Relaxed structures: Y2Ni2Al

In Y2Ni2Al, every Al atom was replaced by Si, In or Sn. Each began in the structure of Y2Ni2Al, and the atoms and the lattice relaxed within its symmetry.

Y2Ni2Si (Immm), relaxed in PBEsol (VASP):
{"group": "Immm", "cell": {"a": 3.98, "b": 5.167, "c": 8.413}, "sites": [["Ni", "4g", 0, 0.2523, 0], ["Si", "2b", 0, 0.5, 0.5], ["Y", "4i", 0, 0, 0.3044]]}

Y2Ni2In (Immm), relaxed in r2SCAN (VASP):
{"group": "Immm", "cell": {"a": 4.321, "b": 5.64, "c": 8.188}, "sites": [["In", "2b", 0, 0.5, 0.5], ["Ni", "4g", 0, 0.2915, 0], ["Y", "4i", 0, 0, 0.2939]]}

Y2Ni2In (Immm), relaxed in PBEsol (VASP):
{"group": "Immm", "cell": {"a": 4.271, "b": 5.594, "c": 8.093}, "sites": [["In", "2b", 0, 0.5, 0.5], ["Ni", "4g", 0, 0.2903, 0], ["Y", "4i", 0, 0, 0.2944]]}

Y2Ni2Sn (Immm), relaxed in r2SCAN (VASP):
{"group": "Immm", "cell": {"a": 4.268, "b": 5.609, "c": 8.284}, "sites": [["Ni", "4g", 0, 0.2886, 0], ["Sn", "2b", 0, 0.5, 0.5], ["Y", "4i", 0, 0, 0.2969]]}

Y2Ni2Sn (Immm), held on the lattice of Y2Ni2Al, relaxed in r2SCAN (VASP):
{"group": "Immm", "cell": {"a": 4.162, "b": 5.383, "c": 8.335}, "sites": [["Ni", "4g", 0, 0.2839, 0], ["Sn", "2b", 0, 0.5, 0.5], ["Y", "4i", 0, 0, 0.2977]]}

Y2Ni2Sn (Immm), held on the lattice of Y2Ni2Al, relaxed in PBEsol (VASP):
{"group": "Immm", "cell": {"a": 4.128, "b": 5.336, "c": 8.247}, "sites": [["Ni", "4g", 0, 0.283, 0], ["Sn", "2b", 0, 0.5, 0.5], ["Y", "4i", 0, 0, 0.2976]]}
